Hexagonal MgZrAl from first principles

The starting structure is a calculated one from the Alexandria database (agm002160201).

Method
r2SCAN: meta-GGA DFT (our DFT code), gave the structure
HSE06: hybrid DFT (our DFT code), at the r2SCAN geometry
PBEsol: plane-wave DFT (our DFT code), relaxed for itself
PET-OMat-S: machine-learned potential, relaxed for itself

Computing times, on virtual CPUs of a shared AMD EPYC server
Method | k-points | One run
r2SCAN (our DFT code) | 4×4×9 | 28 s on 1 CPU
r2SCAN (VASP) | 4×4×9 | not given
PBEsol (our DFT code) | 4×4×9 | 18 s on 1 CPU
mTASK (VASP) | 4×4×9 | not given
r2SCAN+rVV10 (VASP) | 4×4×9 | not given
HSE06 (our DFT code) | 4×4×9 | 49 s on 4 CPUs
PET-OMat-S | n/a | under 1 s on 1 CPU
One run is the wall time to compute the 9-atom cell from scratch, at fixed geometry with those k-points, plus any analysis of its bands, orbitals and charges, which differs between methods.

HSE06 tends to make a metal's bands too wide and its moments too large, so a GGA is often nearer to measurement. The density of states is a broadened average over interpolated bands, and can be 20% or more from the value at the Fermi level itself.

Structure
The crystal is hexagonal (P-62m). Its primitive cell in POSCAR format:
MgZrAl
1.0
7.8875 0 0
-3.9437 6.8308 0
0 0 3.3206
Mg Al Zr
3 3 3
Direct
0.2855 0 0
0.7145 0.7145 0
0 0.2855 0
0 0 0.5
0.3333 0.6667 0
0.6667 0.3333 0
0.6191 0 0.5
0.3809 0.3809 0.5
0 0.6191 0.5

Properties
Property | Method and value
Formation energy (eV/atom) | r2SCAN gives −0.254, PBEsol gives −0.215, PET-OMat-S gives −0.223
Volume per atom (Å³) | r2SCAN gives 19.88, PBEsol gives 19.50, PET-OMat-S gives 20.06
Bulk modulus (GPa) | PBEsol gives 86, PET-OMat-S gives 81
Density of states at E_F (states/eV per atom) | r2SCAN gives 0.49, HSE06 gives 0.42, PBEsol gives 0.54
Shear modulus (GPa) | PBEsol gives 66, PET-OMat-S gives 54
Debye temperature from elasticity (K) | PBEsol gives 492, PET-OMat-S gives 451

It has no band gap in r2SCAN, and the states at the Fermi level are mainly Zr d. It has none in HSE06 either. The force field EAM has no result, as it relaxes the parent to another structure.

Stability
At 0 K, PBEsol finds no imaginary vibration at the zone centre.